Relaxed structures: CoNi2Si6

In CoNi2Si6, a fraction x of the Co atoms was replaced by Pd. Every composition used one cell of 18 atoms with 2 of these sites, and the atoms and the lattice relaxed.

CoNi2Si6 (Fmmm), relaxed in r2SCAN (VASP):
{"group": "Fmmm", "cell": {"a": 5.333, "b": 5.337, "c": 16.058}, "sites": [["Co", "4a", 0, 0, 0], ["Ni", "8i", 0, 0, 0.3325], ["Si", "8f", 0.25, 0.25, 0.25], ["Si", "16j", 0.25, 0.25, 0.0814]]}

CoNi2Si6 (Fmmm), relaxed in PBEsol (VASP):
{"group": "Fmmm", "cell": {"a": 5.344, "b": 5.345, "c": 16.043}, "sites": [["Co", "4a", 0, 0, 0], ["Ni", "8i", 0, 0, 0.3325], ["Si", "8f", 0.25, 0.25, 0.25], ["Si", "16j", 0.25, 0.25, 0.0815]]}

PdNi2Si6 (Fmmm), relaxed in r2SCAN (VASP):
{"group": "Fmmm", "cell": {"a": 5.398, "b": 5.402, "c": 17.273}, "sites": [["Ni", "8i", 0, 0, 0.3279], ["Pd", "4a", 0, 0, 0], ["Si", "8f", 0.25, 0.25, 0.25], ["Si", "16j", 0.25, 0.25, 0.093]]}

PdNi2Si6 (Fmmm), relaxed in PBEsol (VASP):
{"group": "Fmmm", "cell": {"a": 5.41, "b": 5.413, "c": 17.188}, "sites": [["Ni", "8i", 0, 0, 0.3283], ["Pd", "4a", 0, 0, 0], ["Si", "8f", 0.25, 0.25, 0.25], ["Si", "16j", 0.25, 0.25, 0.0925]]}
